Relaxed structures: HfNb3C2N2

One point defect at a time was put into HfNb3C2N2: C vacancy (next to 2 Hf and 4 Nb); C-on-N antisite (next to 2 Hf and 4 Nb). The perfect cell has 32 atoms. Its lattice was held, and the atoms relaxed.

A neutral C vacancy (next to 2 Hf and 4 Nb) in HfNb3C2N2 (Cm), 32-atom cell, relaxed in r2SCAN:
31
Lattice="-2.1983 3.0858 4.8702 2.1983 3.0858 -4.8702 -9.8198 -3.0858 -4.6145" pbc="T T T"
N -6.288 1.543 -5.943
Hf -1.869 1.543 -5.81
Hf -7.853 -0.009 -5.66
N -3.835 1.543 -4.749
Nb 0.228 3.058 -3.83
Nb -5.784 1.543 -3.695
C -1.361 1.543 -3.556
C -7.384 -0.002 -3.424
C -7.384 3.088 -3.424
Nb -2.922 -0.005 -3.33
Nb -2.922 3.091 -3.33
Nb -8.928 -1.543 -3.246
Nb -8.973 1.543 -3.243
C 1.078 1.543 -2.46
C -4.931 0 -2.324
C -4.931 3.086 -2.324
Nb -0.83 1.543 -1.387
Nb -0.865 4.629 -1.356
Nb -6.883 -0.009 -1.269
Nb -6.883 3.095 -1.269
N -2.401 -0.006 -1.171
N -2.401 3.092 -1.171
N -8.436 1.543 -1.038
Hf -4.059 1.543 -0.926
Hf -10.051 0.009 -0.789
N -0.037 0.009 0
N -0.037 3.077 0
N -6.011 1.543 0.123
Nb -1.97 3.113 1.04
Nb -7.955 1.543 1.179
C -3.477 1.543 1.369

A neutral C vacancy (next to 2 Hf and 4 Nb) in HfNb3C2N2 (Cm), 32-atom cell, relaxed in PBEsol:
31
Lattice="-2.1925 3.068 4.8395 2.1925 3.068 -4.8395 -9.7391 -3.068 -4.5605" pbc="T T T"
N -6.222 1.534 -5.887
Hf -1.841 1.534 -5.76
Hf -7.786 -0.007 -5.602
N -3.799 1.534 -4.702
Nb 0.234 3.045 -3.808
Nb -5.733 1.534 -3.664
C -1.341 1.534 -3.527
C -7.319 -0.003 -3.384
C -7.319 3.071 -3.384
Nb -2.896 -0.005 -3.302
Nb -2.896 3.073 -3.302
Nb -8.851 -1.534 -3.2
Nb -8.903 1.534 -3.197
C 1.072 1.534 -2.448
C -4.894 0 -2.303
C -4.894 3.068 -2.303
Nb -0.825 1.534 -1.371
Nb -0.861 4.602 -1.342
Nb -6.832 -0.008 -1.239
N -2.38 -0.006 -1.157
Nb -6.832 3.076 -1.239
N -2.38 3.074 -1.157
N -8.369 1.534 -1.014
Hf -4.027 1.534 -0.909
Hf -9.978 0.007 -0.763
N -0.034 0.008 0.005
N -0.034 3.06 0.005
N -5.972 1.534 0.139
Nb -1.959 3.091 1.031
Nb -7.901 1.534 1.181
C -3.457 1.534 1.365

A neutral C-on-N antisite (next to 2 Hf and 4 Nb) in HfNb3C2N2 (Cm), 32-atom cell, relaxed in r2SCAN:
32
Lattice="-2.1983 3.0858 4.8702 2.1983 3.0858 -4.8702 -9.8198 -3.0858 -4.6145" pbc="T T T"
C -6.206 1.543 -5.917
Hf -1.867 1.543 -5.807
Hf -7.874 -0.001 -5.674
N 2.175 3.076 -4.871
N -3.808 1.543 -4.743
Nb 0.231 3.091 -3.82
Nb -5.794 1.543 -3.717
C -1.368 1.543 -3.538
C -7.377 -0.001 -3.416
C -7.377 3.087 -3.416
Nb -2.929 0.006 -3.341
Nb -2.929 3.08 -3.341
Nb -8.9 -1.543 -3.165
Nb -8.958 1.543 -3.212
C 1.076 1.543 -2.46
C -4.92 -0.007 -2.338
C -4.92 3.093 -2.338
Nb -0.859 1.543 -1.382
Nb -0.865 4.629 -1.388
Nb -6.879 0.003 -1.273
Nb -6.879 3.082 -1.273
N -2.41 0 -1.17
N -2.41 3.086 -1.17
N -8.416 1.543 -1.046
Hf -4.065 1.543 -0.941
Hf -10.072 0.001 -0.804
N -0.024 3.096 -0.001
N -6.023 1.543 0.13
Nb -1.967 3.081 1.05
Nb -7.959 1.543 1.171
C -3.574 1.543 1.33
C -1.131 1.543 2.412

A neutral C-on-N antisite (next to 2 Hf and 4 Nb) in HfNb3C2N2 (Cm), 32-atom cell, relaxed in PBEsol:
32
Lattice="-2.1925 3.068 4.8395 2.1925 3.068 -4.8395 -9.7391 -3.068 -4.5605" pbc="T T T"
C -6.149 1.534 -5.862
Hf -1.84 1.534 -5.759
Hf -7.804 -0.003 -5.615
N 2.166 3.06 -4.836
N -3.776 1.534 -4.696
Nb 0.238 3.072 -3.799
Nb -5.74 1.534 -3.679
C -1.347 1.534 -3.509
C -7.312 0 -3.376
C -7.312 3.069 -3.376
Nb -2.905 0.003 -3.312
Nb -2.905 3.065 -3.312
Nb -8.883 1.534 -3.169
Nb -8.837 -1.534 -3.136
C 1.067 1.534 -2.451
C -4.884 -0.006 -2.315
C -4.884 3.074 -2.315
Nb -0.853 1.534 -1.366
Nb -0.855 4.602 -1.37
Nb -6.824 0.004 -1.243
N -2.385 -0.001 -1.158
Nb -6.824 3.064 -1.243
N -2.385 3.069 -1.158
N -8.349 1.534 -1.022
Hf -4.031 1.534 -0.921
Hf -9.997 0.003 -0.775
N -0.026 3.076 0.004
N -5.981 1.534 0.147
Nb -1.954 3.064 1.041
Nb -7.907 1.534 1.174
C -3.546 1.534 1.328
C -1.131 1.534 2.391
